Relaxed structures: MgHg2ZnO4

In MgHg2ZnO4 at 3 GPa, every Zn atom was replaced by Be or Pb. Each began in the structure of MgHg2ZnO4, and the atoms and the lattice relaxed at 3 GPa within its symmetry.

MgHg2ZnO4 (Pmmm), at 3 GPa, relaxed in PBE:
{"group": "Pmmm", "cell": {"a": 3.311, "b": 4.614, "c": 6.602}, "sites": [["Hg", "2q", 0, 0, 0.2502], ["Mg", "1f", 0.5, 0.5, 0], ["O", "1b", 0.5, 0, 0], ["O", "1d", 0.5, 0, 0.5], ["O", "2r", 0, 0.5, 0.2456], ["Zn", "1h", 0.5, 0.5, 0.5]]}

MgHg2BeO4 (Pmmm), at 3 GPa, relaxed in PBE:
{"group": "Pmmm", "cell": {"a": 3.184, "b": 4.643, "c": 6.513}, "sites": [["Be", "1h", 0.5, 0.5, 0.5], ["Hg", "2q", 0, 0, 0.2543], ["Mg", "1f", 0.5, 0.5, 0], ["O", "1b", 0.5, 0, 0], ["O", "1d", 0.5, 0, 0.5], ["O", "2r", 0, 0.5, 0.2854]]}

MgHg2PbO4 (Pmmm), at 3 GPa, relaxed in PBE:
{"group": "Pmmm", "cell": {"a": 3.308, "b": 4.931, "c": 6.939}, "sites": [["Hg", "2q", 0, 0, 0.2396], ["Mg", "1f", 0.5, 0.5, 0], ["O", "1b", 0.5, 0, 0], ["O", "1d", 0.5, 0, 0.5], ["O", "2r", 0, 0.5, 0.2044], ["Pb", "1h", 0.5, 0.5, 0.5]]}
